Computed properties of Ba2AlTaSe6 (P4/mmm)

Ba2AlTaSe6 was built from Ba2AlVO6 (P4/mmm; itself made from BaSnO3 by substitution) by replacing O by Se, then replacing V by Ta.

PBE: plane-wave DFT (GPAW), gave the structure
PET-OMat-S: machine-learned potential, relaxed for itself

Computing times, on virtual CPUs of a shared server
Method | k-points | One run
PBE (GPAW) | 6×6×3 | 2 min on 2 CPUs
MS2 (VASP) | 6×6×3 | not given
PET-OMat-S | n/a | under 1 s on 1 CPU
One run is the wall time to compute the 10-atom cell from scratch, at fixed geometry with those k-points, plus any analysis of its bands, orbitals and charges, which differs between methods.

A machine-learned potential finds that this structure, once disturbed, distorts and gains at least 93 meV per atom. The density of states is a broadened average over interpolated bands, and can be 20% or more from the value at the Fermi level itself.

data_Ba2AlTaSe6
_symmetry_space_group_name_H-M 'P4/mmm'
_symmetry_Int_Tables_number 123
_cell_length_a 5.104
_cell_length_b 5.104
_cell_length_c 10.325
_cell_angle_alpha 90
_cell_angle_beta 90
_cell_angle_gamma 90
loop_
_atom_site_label
_atom_site_fract_x
_atom_site_fract_y
_atom_site_fract_z
Se1 0 0.5 0
Se2 0 0 0.2525
Se3 0 0.5 0.5
Al1 0 0 0
Ta1 0 0 0.5
Ba1 0.5 0.5 0.2273

At 0 K, PET-OMat-S finds it unstable, with imaginary vibration at the zone centre (down to 66i cm⁻¹).

Property | Method and value
Formation energy (eV/atom) | PBE gives −1.156, PET-OMat-S gives −1.156
Volume per atom (Å³) | PBE gives 26.89, PET-OMat-S gives 26.89
Bulk modulus (GPa) | PET-OMat-S gives 57
Density of states at E_F (states/eV per atom) | PBE gives 0.22

It has no band gap in PBE, and the states at the Fermi level are mainly Se p and Ta d.